Ti2TaNbN4 (Pmm2)

Ti2TaNbN4 was derived from Zr2TaNbN4 (Pmm2; itself made from NbN by substitution) by replacing Zr by Ti.

How was it computed?
PBEsol: plane-wave DFT (GPAW), gave the structure
SevenNet-0: machine-learned potential, relaxed for itself
rVV10: plane-wave DFT (VASP), relaxed for itself

Computing times, on virtual CPUs of a shared Intel Xeon server
Method | k-points | One run
PBEsol (GPAW) | 12×7×7 | 3 min on 4 CPUs
rVV10 (VASP) | 12×7×7 | not given
SevenNet-0 | n/a | under 1 s on 1 CPU
One run is the wall time to compute the 8-atom cell from scratch, at fixed geometry with those k-points, plus any analysis of its bands, orbitals and charges, which differs between methods.

The density of states is a broadened average over interpolated bands, and can be 20% or more from the value at the Fermi level itself.

Where are the atoms?
The crystal is orthorhombic (Pmm2). Its primitive cell in extended XYZ format, in Å:
8
Lattice="2.9352 0 0 0 5.3053 0 0 0 5.0809" pbc="T T T"
N 0 1.325 5.064
N 0 3.981 5.064
N 1.468 1.332 2.557
N 1.468 3.973 2.557
Ti 1.468 0 4.237
Ti 0 2.653 3.376
Nb 0 0 1.696
Ta 1.468 2.653 0.853

What does the calculation predict?
Method | Formation energy (eV/atom) | Volume per atom (Å³) | Bulk modulus (GPa) | Density of states at E_F (states/eV per atom)
PBEsol | −1.567 | 9.89 | n/a | 0.39
SevenNet-0 | −1.411 | 10.26 | 311 | n/a
rVV10 | −1.415 | 10.43 | n/a | 0.42

It has no band gap in PBEsol.

What is known of its stability?
At 0 K, SevenNet-0 finds no imaginary vibration in a supercell of 64 atoms.